Triclinic HfTaRh2 from first principles

This crystal was modelled from TaRh (P21/m) by replacing 50% of the Ta by Hf in an ordered pattern.

Method
The geometry is from PBEsol (our DFT code, 420 eV cutoff) under symmetry constraints. Values from the hybrid HSE06 (our DFT code) and the machine-learned potential PET-OMat-S follow a separate relaxation.

Computing times, on virtual CPUs of a shared AMD EPYC server
Method | k-points | One run
PBEsol (our DFT code) | 8×8×7 | 2.3 min on 1 CPU
MS0 (VASP) | 8×8×7 | not given
r2SCAN (our DFT code) | 8×8×7 | 78 s on 2 CPUs
HSE06 (our DFT code) | 7×7×6 | 78 s on 8 CPUs
PET-OMat-S | n/a | under 1 s on 1 CPU
One run is the wall time to compute the 8-atom cell from scratch, at fixed geometry with those k-points, plus any analysis of its bands, orbitals and charges, which differs between methods.

HSE06 tends to make a metal's bands too wide and its moments too large, so a GGA is often nearer to measurement. The density of states is a broadened average over interpolated bands, and can be 20% or more from the value at the Fermi level itself.

Structure
The crystal is triclinic (P-1). Its primitive cell in POSCAR format:
HfTaRh2
1.0
-3.0599 4.3296 0.2417
-3.0538 -4.3261 0.2411
2.1038 -0.0013 4.841
Rh Hf Ta
4 2 2
Direct
0.3301 0.0852 0.8246
0.8221 0.566 0.8065
0.1779 0.434 0.1935
0.6699 0.9148 0.1754
0.2022 0.9589 0.2909
0.7978 0.0411 0.7091
0.7069 0.4488 0.2849
0.2931 0.5512 0.7151

Stability
At 0 K, PBEsol finds no imaginary vibration at the zone centre.

Properties
Property | Method and value
Formation energy (eV/atom) | PBEsol gives −0.612, HSE06 gives −0.820, PET-OMat-S gives −0.641
Volume per atom (Å³) | PBEsol gives 16.56, HSE06 gives 16.76, PET-OMat-S gives 17.10
Bulk modulus (GPa) | PBEsol gives 212, HSE06 gives 218, PET-OMat-S gives 196
Density of states within 0.4 eV of E_F (states/eV per atom) | PBEsol gives 0.67, HSE06 gives 0.47
Shear modulus (GPa) | PBEsol gives 47, HSE06 gives 50, PET-OMat-S gives 53

It has no band gap in PBEsol, and the states at the Fermi level are mainly Ta d and Rh d. It has none in HSE06 either.